Relaxed structures: Re3S5Se

In Re3S5Se, every Re atom was replaced by V, Zr, Nb or Sn. Each began in the structure of Re3S5Se, and the atoms and the lattice relaxed within its symmetry.

V3S5Se (P3m1), spin-polarized, relaxed in rev-vdW-DF2 (VASP):
{"group": "P3m1", "cell": {"a": 3.187, "c": 17.702}, "sites": [["S", "1a", 0, 0, 0.0891], ["S", "1b", "1/3", "2/3", 0.5794], ["S", "1b", "1/3", "2/3", 0.7456], ["S", "1c", "2/3", "1/3", 0.2506], ["S", "1c", "2/3", "1/3", 0.417], ["Se", "1a", 0, 0, 0.9142], ["V", "1a", 0, 0, 0.3343], ["V", "1b", "1/3", "2/3", 0.0089], ["V", "1c", "2/3", "1/3", 0.6628]]}

Zr3S5Se (P3m1), relaxed in r2SCAN+D3(BJ) (VASP):
{"group": "P3m1", "cell": {"a": 3.582, "c": 18.578}, "sites": [["S", "1a", 0, 0, 0.0883], ["S", "1b", "1/3", "2/3", 0.58], ["S", "1b", "1/3", "2/3", 0.7476], ["S", "1c", "2/3", "1/3", 0.2501], ["S", "1c", "2/3", "1/3", 0.4178], ["Se", "1a", 0, 0, 0.9131], ["Zr", "1a", 0, 0, 0.3342], ["Zr", "1b", "1/3", "2/3", 0.007], ["Zr", "1c", "2/3", "1/3", 0.664]]}

Zr3S5Se (P3m1), relaxed in rev-vdW-DF2 (VASP):
{"group": "P3m1", "cell": {"a": 3.573, "c": 18.419}, "sites": [["S", "1a", 0, 0, 0.0896], ["S", "1b", "1/3", "2/3", 0.5786], ["S", "1b", "1/3", "2/3", 0.749], ["S", "1c", "2/3", "1/3", 0.2487], ["S", "1c", "2/3", "1/3", 0.4191], ["Se", "1a", 0, 0, 0.9113], ["Zr", "1a", 0, 0, 0.3343], ["Zr", "1b", "1/3", "2/3", 0.0073], ["Zr", "1c", "2/3", "1/3", 0.664]]}

Nb3S5Se (P3m1), relaxed in rev-vdW-DF2 (VASP):
{"group": "P3m1", "cell": {"a": 3.345, "c": 18.217}, "sites": [["Nb", "1a", 0, 0, 0.3341], ["Nb", "1b", "1/3", "2/3", 0.0075], ["Nb", "1c", "2/3", "1/3", 0.6637], ["S", "1a", 0, 0, 0.0911], ["S", "1b", "1/3", "2/3", 0.5779], ["S", "1b", "1/3", "2/3", 0.7491], ["S", "1c", "2/3", "1/3", 0.2481], ["S", "1c", "2/3", "1/3", 0.4193], ["Se", "1a", 0, 0, 0.9112]]}

Sn3S5Se (P3m1), unstable to distortion according to a learned potential, relaxed in r2SCAN+D3(BJ) (VASP):
{"group": "P3m1", "cell": {"a": 3.607, "c": 18.252}, "sites": [["S", "1a", 0, 0, 0.0921], ["S", "1b", "1/3", "2/3", 0.577], ["S", "1b", "1/3", "2/3", 0.752], ["S", "1c", "2/3", "1/3", 0.2461], ["S", "1c", "2/3", "1/3", 0.421], ["Se", "1a", 0, 0, 0.9105], ["Sn", "1a", 0, 0, 0.3336], ["Sn", "1b", "1/3", "2/3", 0.0054], ["Sn", "1c", "2/3", "1/3", 0.6643]]}

Sn3S5Se (P3m1), unstable to distortion according to a learned potential, relaxed in rev-vdW-DF2 (VASP):
{"group": "P3m1", "cell": {"a": 3.665, "c": 17.36}, "sites": [["S", "1a", 0, 0, 0.0949], ["S", "1b", "1/3", "2/3", 0.5747], ["S", "1b", "1/3", "2/3", 0.7613], ["S", "1c", "2/3", "1/3", 0.24], ["S", "1c", "2/3", "1/3", 0.4262], ["Se", "1a", 0, 0, 0.9009], ["Sn", "1a", 0, 0, 0.3335], ["Sn", "1b", "1/3", "2/3", 0.0033], ["Sn", "1c", "2/3", "1/3", 0.6673]]}

Nb3S5Se (P3m1), held on the lattice of Re3S5Se, relaxed in r2SCAN+D3(BJ) (VASP):
{"group": "P3m1", "cell": {"a": 3.298, "c": 17.729}, "sites": [["Nb", "1a", 0, 0, 0.3343], ["Nb", "1b", "1/3", "2/3", 0.0073], ["Nb", "1c", "2/3", "1/3", 0.6636], ["S", "1a", 0, 0, 0.093], ["S", "1b", "1/3", "2/3", 0.5758], ["S", "1b", "1/3", "2/3", 0.7509], ["S", "1c", "2/3", "1/3", 0.2463], ["S", "1c", "2/3", "1/3", 0.4214], ["Se", "1a", 0, 0, 0.9093]]}

Nb3S5Se (P3m1), held on the lattice of Re3S5Se, relaxed in rev-vdW-DF2 (VASP) (doubtful: it relaxed to a cell whose proportions differ from the given one's by over 8%):
{"group": "P3m1", "cell": {"a": 3.162, "c": 18.506}, "sites": [["Nb", "1a", 0, 0, 0.3342], ["Nb", "1b", "1/3", "2/3", 0.0074], ["Nb", "1c", "2/3", "1/3", 0.6632], ["S", "1a", 0, 0, 0.0942], ["S", "1b", "1/3", "2/3", 0.5752], ["S", "1b", "1/3", "2/3", 0.7508], ["S", "1c", "2/3", "1/3", 0.2461], ["S", "1c", "2/3", "1/3", 0.4218], ["Se", "1a", 0, 0, 0.9092]]}
